Relaxed structures: WNb

The crystal structure of WNb was changed from Cmme to Cmmm or CuPt type. The composition was held, and the atoms and the lattice relaxed within each structure's symmetry.

WNb (Cmme), relaxed in vdW-DF-cx (SIESTA):
{"group": "Cmme", "cell": {"a": 3.202, "b": 4.549, "c": 9.135}, "sites": [["Nb", "4g", 0, 0.25, 0.6312], ["W", "4g", 0, 0.25, 0.1194]]}

WNb (R-3m), unstable to distortion according to a learned potential, relaxed in vdW-DF-cx (SIESTA):
{"group": "R-3m", "cell": {"a": 2.797, "c": 15.162}, "sites": [["Nb", "3a", 0, 0, 0], ["W", "3b", 0, 0, 0.5]]}
